Crystal record: YHf2N3 (P-3m1)

The starting structure is a calculated one from the Open Quantum Materials Database.

VASP relaxed the cell in r2SCAN, with PBE PAW potentials (N, Y_sv, Hf_pv), a 520 eV cutoff, Gaussian smearing of 0.1 eV. That geometry also served for RPA@r2SCAN (VASP). A copy was also relaxed with the machine-learned potential PET-OMat-S.

Computing times, on virtual CPUs of a shared AMD EPYC server
Method | k-points | One run
r2SCAN (VASP) | 13×13×5 | not given
r2SCAN (GPAW) | 13×13×5 | 3.7 min on 8 CPUs
r2SCAN-L (VASP) | 13×13×5 | not given
revTPSS (VASP) | 13×13×5 | not given
HSE06 (VASP) | 12×12×6 | not given
RPA@r2SCAN (VASP) | n/a | not given
PET-OMat-S | n/a | under 1 s on 1 CPU
One run is the wall time to compute the 6-atom cell from scratch, at fixed geometry with those k-points, plus any analysis of its bands, orbitals and charges, which differs between methods. HSE06 (VASP) takes its exact exchange from every second k-point along each axis. The RPA's time for a cell covers about twenty starts of its program, on the primitive cell and several k-meshes, which count as one run.

The RPA's numerical error is about 5 meV per atom in a crystal with a clear gap and 15 in one without, or at times three times that, so it doesn't resolve smaller differences. The density of states is a broadened average over interpolated bands, and can be 20% or more from the value at the Fermi level itself.

The crystal is trigonal (P-3m1). Its primitive cell in extended XYZ format, in Å:
6
Lattice="3.2558 0 0 -1.6279 2.8196 0 0 0 8.0726" pbc="T T T"
N 0 0 4.036
N 0 1.88 6.547
N 1.628 0.94 1.526
Y 0 0 0
Hf 0 1.88 2.729
Hf 1.628 0.94 5.343

Property | Method and value
Formation energy (eV/atom) | r2SCAN gives −2.032, RPA@r2SCAN gives −1.848, PET-OMat-S gives −1.837
Volume per atom (Å³) | r2SCAN gives 12.35, PET-OMat-S gives 12.49
Bulk modulus (GPa) | PET-OMat-S gives 220
Density of states within 0.4 eV of E_F (states/eV per atom) | r2SCAN gives 0.24

It has no band gap in r2SCAN, and the states at the Fermi level are mainly Hf d and Y d. It has none in HSE06 either.

At 0 K, PET-OMat-S finds no imaginary vibration in a supercell of 24 atoms.